CsRbSnF6 (P312)

CsRbSnF6 was derived from CsTlSnF6 (P312) by replacing Tl by Rb.

Method
VASP relaxed the cell in HSE06, with PBE PAW potentials (F, Rb_sv, Sn_d, Cs_sv), a 520 eV cutoff, Gaussian smearing of 0.02 eV, 25% exact exchange screened at 0.2 1/Å, and energies, forces and stresses corrected to twice the k-points along each axis by r2SCAN's change. A copy was also relaxed with r2SCAN (VASP) and the machine-learned potential SevenNet-l3i5.

Computing times, on virtual CPUs of a shared Intel Xeon server
Method | k-points | One run
HSE06 (VASP) | 3×3×3 | 5.2 min on 12 CPUs
r2SCAN (VASP) | 4×4×4 | 4.7 min on 1 CPU
TASK (VASP) | 4×4×4 | 6.2 min on 1 CPU
PBEsol0 (VASP) | 2×2×2 | 1.9 min on 2 CPUs
SevenNet-l3i5 | n/a | under 1 s on 1 CPU
One run is the wall time to compute the 9-atom cell from scratch, at fixed geometry with those k-points, plus any analysis of its bands, orbitals and charges, which differs between methods. Semilocal runs correct the energies, forces and stresses of HSE06 (VASP) for a coarse k-mesh, and a single run's time leaves them out.

A machine-learned potential finds that this structure, once disturbed, distorts and gains at least 18 meV per atom. The HSE06 k-mesh is coarse, which can put its gap about 0.05 eV off.

Properties
Method | Band gap (eV) | Formation energy (eV/atom) | Volume per atom (Å³) | Bulk modulus (GPa)
HSE06 | 7.70 | −2.840 | 24.20 | n/a
r2SCAN | 6.34 | −2.956 | 23.25 | n/a
SevenNet-l3i5 | n/a | −2.780 | 25.02 | 15

In HSE06 the gap is direct; the valence edge is mainly F p; the conduction edge is mainly Sn s and F p. Local-orbital PBEsol+D3(BJ) in the program SIESTA disagrees on the volume per atom, giving 20.23 Å³.

Stability
At 0 K, SevenNet-l3i5 finds a vibration that is very soft or unstable.

Structure
data_CsRbSnF6
_symmetry_space_group_name_H-M 'P312'
_symmetry_Int_Tables_number 149
_cell_length_a 6.631
_cell_length_b 6.631
_cell_length_c 5.718
_cell_angle_alpha 90
_cell_angle_beta 90
_cell_angle_gamma 120
loop_
_atom_site_label
_atom_site_fract_x
_atom_site_fract_y
_atom_site_fract_z
F1 0.4194 0.3329 0.3047
Sn1 0.6667 0.3333 0.5
Cs1 0 0 0
Rb1 0.3333 0.6667 0.5